Relaxed structures: Fe3Co4Pt3Ni2

In Fe3Co4Pt3Ni2, one Ni atom in 6 (13-fold site) was replaced by Al, Cu or Au. All runs used one cell of 36 atoms, in which the atoms and the lattice relaxed.

Fe3Co4Pt3Ni2 (Pm), spin-polarized, relaxed in r2SCAN:
{"group": "Pm", "cell": {"a": 6.451, "b": 2.794, "c": 8.4, "beta": 102.27}, "sites": [["Co", "1b", 0.0123, 0.5, 0.7682], ["Co", "1b", 0.3741, 0.5, 0.6045], ["Co", "1b", 0.6516, 0.5, 0.9029], ["Co", "1b", 0.6844, 0.5, 0.4284], ["Fe", "1a", 0.3333, 0, 0.83], ["Fe", "1a", 0.6883, 0, 0.6715], ["Fe", "1a", 0.9739, 0, 0.9945], ["Ni", "1b", 0.2889, 0.5, 0.0585], ["Ni", "1b", 0.9874, 0.5, 0.238], ["Pt", "1a", 0.0245, 0, 0.5123], ["Pt", "1a", 0.3357, 0, 0.3355], ["Pt", "1a", 0.6457, 0, 0.1558]]}

Fe3Co4Pt3Ni2 (Pm), spin-polarized, relaxed in PBEsol:
{"group": "Pm", "cell": {"a": 6.416, "b": 2.693, "c": 8.471, "beta": 102.06}, "sites": [["Co", "1b", 0.0111, 0.5, 0.7921], ["Co", "1b", 0.3941, 0.5, 0.5837], ["Co", "1b", 0.6421, 0.5, 0.8943], ["Co", "1b", 0.679, 0.5, 0.4246], ["Fe", "1a", 0.326, 0, 0.8072], ["Fe", "1a", 0.705, 0, 0.6731], ["Fe", "1a", 0.9704, 0, 0.0166], ["Ni", "1b", 0.2974, 0.5, 0.0428], ["Ni", "1b", 0.9769, 0.5, 0.2629], ["Pt", "1a", 0.0317, 0, 0.5331], ["Pt", "1a", 0.3232, 0, 0.3178], ["Pt", "1a", 0.6431, 0, 0.1518]]}

Al substituting for Ni (13-fold site) in Fe3Co4Pt3Ni2 (Pm), 1 in 6, spin-polarized, relaxed in r2SCAN:
36
Lattice="6.453 0 0.3154 0 8.4045 0 -2.2021 0 8.1251" pbc="T T T"
Fe 0.195 -0.001 0.077
Fe 0.195 2.802 0.077
Fe 0.153 5.603 0.058
Co 2.036 4.207 0.915
Co 2.036 6.999 0.915
Co 2.037 1.401 0.955
Fe 3.927 0.005 1.613
Fe 3.927 2.796 1.613
Fe 3.946 5.603 1.582
Co 5.852 1.401 2.177
Co 5.872 4.201 2.203
Co 5.872 7.005 2.203
Fe 1.295 2.804 2.785
Fe 1.29 5.603 2.771
Fe 1.295 8.402 2.785
Co 3.176 1.401 3.427
Co 3.175 4.221 3.394
Co 3.175 6.985 3.394
Pt 5.227 0.003 4.272
Pt 5.227 2.798 4.272
Pt 5.219 5.603 4.265
Co 0.792 1.401 4.73
Co 0.776 4.206 4.75
Co 0.776 7 4.75
Pt 2.834 2.831 5.594
Pt 2.814 5.603 5.613
Pt 2.834 8.375 5.594
Ni -1.621 1.401 6.195
Ni -1.612 4.232 6.194
Ni -1.612 6.974 6.194
Pt 0.402 2.818 6.976
Pt 0.433 5.603 6.986
Pt 0.402 8.388 6.976
Al 2.424 1.401 7.654
Ni 2.525 4.165 7.891
Ni 2.525 7.041 7.891

Al substituting for Ni (13-fold site) in Fe3Co4Pt3Ni2 (Pm), 1 in 6, spin-polarized, relaxed in PBEsol:
36
Lattice="6.4286 0 0.2934 0 8.1347 0 -2.2225 0 8.1447" pbc="T T T"
Co 2.02 1.356 1.019
Co 2.018 4.07 1
Co 2.018 6.776 1
Fe 3.876 2.714 1.728
Fe 3.9 5.423 1.709
Fe 3.876 8.132 1.728
Co 5.855 1.356 1.957
Co 5.868 4.068 2.012
Co 5.868 6.778 2.012
Fe 1.139 0.005 2.782
Fe 1.139 2.706 2.782
Fe 1.149 5.423 2.777
Co 2.971 1.356 3.535
Co 2.981 4.064 3.502
Co 2.981 6.782 3.502
Pt 5.175 0.005 4.105
Pt 5.175 2.706 4.105
Pt 5.17 5.423 4.097
Co 0.785 1.356 4.803
Co 0.772 4.074 4.793
Co 0.772 6.772 4.793
Pt 2.852 2.73 5.711
Pt 2.829 5.423 5.708
Pt 2.852 8.116 5.711
Ni -1.492 4.088 6.038
Ni -1.492 6.758 6.038
Ni -1.491 1.356 6.052
Pt 0.429 2.728 7.048
Pt 0.429 8.118 7.048
Pt 0.442 5.423 7.052
Al 2.42 1.356 7.825
Ni 2.464 4.08 7.975
Ni 2.464 6.766 7.975
Fe -1.935 2.735 8.065
Fe -1.97 5.423 8.05
Fe -1.935 8.111 8.065

Cu substituting for Ni (13-fold site) in Fe3Co4Pt3Ni2 (Pm), 1 in 6, spin-polarized, relaxed in r2SCAN:
36
Lattice="6.4479 0 0.29 0 8.4401 0 -2.23 0 8.0743" pbc="T T T"
Fe 0.147 2.819 0.06
Fe 0.14 5.627 0.053
Fe 0.147 8.434 0.06
Co 2.012 1.407 0.872
Co 2.016 4.222 0.881
Co 2.016 7.032 0.881
Fe 3.909 2.821 1.57
Fe 3.922 5.627 1.557
Fe 3.909 8.433 1.57
Co 5.842 1.407 2.151
Co 5.854 4.221 2.17
Co 5.854 7.033 2.17
Fe 1.283 0.002 2.747
Fe 1.283 2.811 2.747
Fe 1.283 5.627 2.738
Co 3.168 1.407 3.376
Co 3.161 4.223 3.369
Co 3.161 7.03 3.369
Pt 5.212 0 4.231
Pt 5.212 2.814 4.231
Pt 5.2 5.627 4.227
Co 0.778 1.407 4.714
Co 0.77 4.235 4.7
Co 0.77 7.018 4.7
Pt 2.812 2.828 5.551
Pt 2.81 5.627 5.572
Pt 2.812 8.425 5.551
Ni -1.616 1.407 6.173
Ni -1.617 4.229 6.166
Ni -1.617 7.025 6.166
Pt 0.399 2.828 6.914
Pt 0.416 5.627 6.924
Pt 0.399 8.426 6.914
Cu 2.445 1.407 7.73
Ni 2.488 4.208 7.821
Ni 2.488 7.045 7.821

Cu substituting for Ni (13-fold site) in Fe3Co4Pt3Ni2 (Pm), 1 in 6, spin-polarized, relaxed in PBEsol:
36
Lattice="6.4145 0 0.3117 0 8.1122 0 -2.1951 0 8.1579" pbc="T T T"
Co 2.036 1.352 0.999
Co 2.05 4.06 0.988
Co 2.05 6.757 0.988
Fe 3.893 0.005 1.744
Fe 3.893 2.699 1.744
Fe 3.9 5.408 1.766
Co 5.871 1.352 2.006
Co 5.874 4.057 2.023
Co 5.874 6.759 2.023
Fe 1.159 0.001 2.771
Fe 1.159 2.703 2.771
Fe 1.169 5.408 2.773
Co 2.967 1.352 3.565
Co 2.974 4.044 3.553
Co 2.974 6.772 3.553
Pt 5.176 0.003 4.121
Pt 5.176 2.701 4.121
Pt 5.175 5.408 4.122
Co 0.792 1.352 4.808
Co 0.783 4.054 4.799
Co 0.783 6.762 4.799
Pt 2.846 2.711 5.744
Pt 2.843 5.408 5.749
Pt 2.846 8.105 5.744
Ni -1.477 1.352 6.049
Ni -1.474 4.058 6.04
Ni -1.474 6.758 6.04
Pt 0.437 2.711 7.047
Pt 0.442 5.408 7.041
Pt 0.437 8.106 7.047
Cu 2.449 1.352 7.952
Ni 2.443 4.082 8.011
Ni 2.443 6.734 8.011
Fe -1.94 2.715 8.063
Fe -1.95 5.408 8.054
Fe -1.94 8.101 8.063

Au substituting for Ni (13-fold site) in Fe3Co4Pt3Ni2 (Pm), 1 in 6, spin-polarized, relaxed in r2SCAN:
36
Lattice="6.4603 0 0.3533 0 8.4328 0 -2.1579 0 8.1736" pbc="T T T"
Fe 0.241 2.854 0.097
Fe 0.171 5.622 0.052
Fe 0.241 8.39 0.097
Co 2.108 1.405 0.906
Co 2.109 4.219 0.925
Co 2.109 7.025 0.925
Fe 3.992 5.622 1.645
Fe 3.962 2.863 1.745
Fe 3.962 8.381 1.745
Co 5.932 1.405 2.273
Co 5.927 4.226 2.253
Co 5.927 7.017 2.253
Fe 1.328 2.813 2.793
Fe 1.317 5.622 2.76
Fe 1.328 8.431 2.793
Co 3.196 1.405 3.475
Co 3.17 4.253 3.468
Co 3.17 6.991 3.468
Pt 5.248 2.833 4.326
Pt 5.223 5.622 4.319
Pt 5.248 8.411 4.326
Co 0.789 4.277 4.744
Co 0.789 6.967 4.744
Co 0.78 1.405 4.785
Pt 2.815 2.853 5.594
Pt 2.815 8.391 5.594
Pt 2.834 5.622 5.691
Ni -1.59 1.405 6.187
Ni -1.629 4.236 6.219
Ni -1.629 7.007 6.219
Pt 0.375 2.86 6.951
Pt 0.436 5.622 7.019
Pt 0.375 8.383 6.951
Au 2.528 1.405 7.931
Ni 2.543 4.226 7.974
Ni 2.543 7.018 7.974

Au substituting for Ni (13-fold site) in Fe3Co4Pt3Ni2 (Pm), 1 in 6, spin-polarized, relaxed in PBEsol:
36
Lattice="6.4228 0 0.3909 0 8.1015 0 -2.1027 0 8.2612" pbc="T T T"
Co 2.131 1.35 1.02
Co 2.14 4.059 1.011
Co 2.14 6.743 1.011
Fe 3.982 5.401 1.843
Fe 3.941 2.738 1.928
Fe 3.941 8.064 1.928
Co 5.931 4.05 2.136
Co 5.931 6.752 2.136
Co 5.952 1.35 2.175
Fe 1.218 2.707 2.813
Fe 1.204 5.401 2.792
Fe 1.218 8.095 2.813
Co 3.006 1.35 3.634
Co 2.999 4.091 3.645
Co 2.999 6.711 3.645
Pt 5.221 2.707 4.267
Pt 5.214 5.401 4.255
Pt 5.221 8.095 4.267
Co 0.807 1.35 4.852
Co 0.809 4.072 4.856
Co 0.809 6.73 4.856
Pt 2.868 2.722 5.773
Pt 2.868 8.08 5.773
Pt 2.873 5.401 5.857
Ni -1.486 1.35 6.14
Ni -1.477 4.061 6.143
Ni -1.477 6.741 6.143
Pt 0.455 2.723 7.077
Pt 0.489 5.401 7.133
Pt 0.455 8.079 7.077
Au 2.563 1.35 8.144
Fe -1.765 2.744 8.244
Ni 2.526 4.079 8.155
Fe -1.857 5.401 8.19
Ni 2.526 6.723 8.155
Fe -1.765 8.058 8.244
